Relaxed structures: Zn2SnO4

One point defect at a time was put into Zn2SnO4: O vacancy; Zn vacancy; Sn vacancy. The perfect cell has 28 atoms. Its lattice was held, and the atoms relaxed.

Zn2SnO4 (Fd-3m), relaxed in r2SCAN (VASP):
{"group": "Fd-3m", "origin": 2, "cell": {"a": 8.658}, "sites": [["O", "32e", 0.007, 0.007, 0.743], ["Sn", "8a", 0.125, 0.125, 0.125], ["Zn", "16d", 0, 0, 0.5]]}

A neutral O vacancy in Zn2SnO4 (Fd-3m), 28-atom cell, relaxed in r2SCAN (VASP):
27
Lattice="0 -4.3289 -4.3289 0 -4.3289 4.3289 -8.6579 0 0" pbc="T T T"
Sn -4.46 -4.203 -4.203
O -7.621 -5.314 -3.309
O -1.082 -3.297 -3.297
Zn -7.728 -3.237 -3.237
Sn -6.509 -6.437 -2.108
Sn -2.216 -2.143 -2.143
O -1.103 -5.496 -1.167
O -7.454 -3.223 -1.194
O -5.43 -1.213 -1.213
Zn -3.232 -5.469 -1.141
Zn -7.527 -1.084 -1.084
O -0.966 -1.055 -1.055
O -7.621 -7.637 -0.985
O -5.353 -5.3 -0.971
O -3.329 -3.35 -1.038
Zn -5.387 -3.197 -0.956
Sn -8.618 -4.359 -0.031
O -3.329 -5.367 0.979
Zn -1.123 -1.098 1.048
O -7.454 -5.523 1.106
Zn -5.387 -5.285 1.132
O -5.384 -3.251 1.078
Zn -3.216 -3.244 1.085
O -1.077 -3.215 1.114
O -3.167 -1.183 1.079
O -3.167 -3.25 3.146
Zn -1.123 -3.281 3.231

A neutral O vacancy in Zn2SnO4 (Fd-3m), 28-atom cell, relaxed in PBEsol (VASP):
27
Lattice="0 -4.3253 -4.3253 0 -4.3253 4.3253 -8.6506 0 0" pbc="T T T"
Sn -4.462 -4.197 -4.197
O -7.615 -5.299 -3.31
O -1.074 -3.298 -3.298
Zn -7.714 -3.227 -3.227
Sn -6.506 -6.432 -2.107
Sn -2.215 -2.142 -2.142
O -1.109 -5.498 -1.172
O -7.442 -3.214 -1.194
O -5.432 -1.215 -1.215
Zn -3.234 -5.472 -1.147
Zn -7.516 -1.083 -1.083
O -7.615 -7.636 -0.974
O -5.345 -5.293 -0.967
O -3.335 -3.356 -1.039
Zn -5.386 -3.195 -0.957
O -0.96 -1.05 -1.05
Sn -8.615 -4.357 -0.032
O -3.335 -5.364 0.97
Zn -1.12 -1.092 1.047
O -7.442 -5.519 1.112
Zn -5.386 -5.282 1.131
O -5.369 -3.25 1.075
Zn -3.211 -3.244 1.082
O -1.081 -3.207 1.118
O -3.163 -1.184 1.08
O -3.163 -3.245 3.141
Zn -1.12 -3.279 3.233

A neutral Zn vacancy in Zn2SnO4 (Fd-3m), 28-atom cell, spin-polarized, relaxed in r2SCAN (VASP):
{"group": "P2/m", "cell": {"a": 6.122, "b": 6.122, "c": 8.658, "beta": 90.0}, "sites": [["O", "2m", 0.0282, 0, 0.2291], ["O", "2m", 0.4883, 0, 0.2507], ["O", "2n", 0.0055, 0.5, 0.2487], ["O", "2n", 0.4784, 0.5, 0.2369], ["O", "4o", 0.2522, 0.2714, 0.0083], ["O", "4o", 0.2737, 0.2409, 0.488], ["Sn", "2m", 0.2494, 0, 0.8818], ["Sn", "2n", 0.2638, 0.5, 0.622], ["Zn", "1b", 0, 0.5, 0], ["Zn", "1e", 0.5, 0.5, 0], ["Zn", "1g", 0.5, 0, 0.5], ["Zn", "4o", 0.2392, 0.2471, 0.2556]]}

A neutral Zn vacancy in Zn2SnO4 (Fd-3m), 28-atom cell, spin-polarized, relaxed in PBEsol (VASP):
{"group": "P2/m", "cell": {"a": 6.117, "b": 6.117, "c": 8.651, "beta": 90.0}, "sites": [["O", "2m", 0.0284, 0, 0.2297], ["O", "2m", 0.4873, 0, 0.2514], ["O", "2n", 0.0056, 0.5, 0.2474], ["O", "2n", 0.477, 0.5, 0.2368], ["O", "4o", 0.2524, 0.2722, 0.0095], ["O", "4o", 0.2715, 0.2394, 0.4879], ["Sn", "2m", 0.2492, 0, 0.882], ["Sn", "2n", 0.2642, 0.5, 0.6215], ["Zn", "1b", 0, 0.5, 0], ["Zn", "1e", 0.5, 0.5, 0], ["Zn", "1g", 0.5, 0, 0.5], ["Zn", "4o", 0.2388, 0.2472, 0.2564]]}

A neutral Sn vacancy in Zn2SnO4 (Fd-3m), 28-atom cell, spin-polarized, relaxed in r2SCAN (VASP):
{"group": "P-4m2", "cell": {"a": 6.122, "c": 8.658}, "sites": [["O", "4j", 0, 0.2355, 0.879], ["O", "4j", 0, 0.3016, 0.3609], ["O", "4k", 0.235, 0.5, 0.126], ["O", "4k", 0.2737, 0.5, 0.6213], ["Sn", "1b", 0.5, 0.5, 0], ["Sn", "2g", 0, 0.5, 0.7453], ["Zn", "4j", 0, 0.2509, 0.1272], ["Zn", "4k", 0.253, 0.5, 0.3717]]}

A neutral Sn vacancy in Zn2SnO4 (Fd-3m), 28-atom cell, spin-polarized, relaxed in PBEsol (VASP):
{"group": "P-4m2", "cell": {"a": 6.117, "c": 8.651}, "sites": [["O", "4j", 0, 0.2351, 0.8816], ["O", "4j", 0, 0.2973, 0.3579], ["O", "4k", 0.2341, 0.5, 0.1264], ["O", "4k", 0.274, 0.5, 0.6205], ["Sn", "1b", 0.5, 0.5, 0], ["Sn", "2g", 0, 0.5, 0.7458], ["Zn", "4j", 0, 0.2514, 0.1267], ["Zn", "4k", 0.2504, 0.5, 0.3729]]}
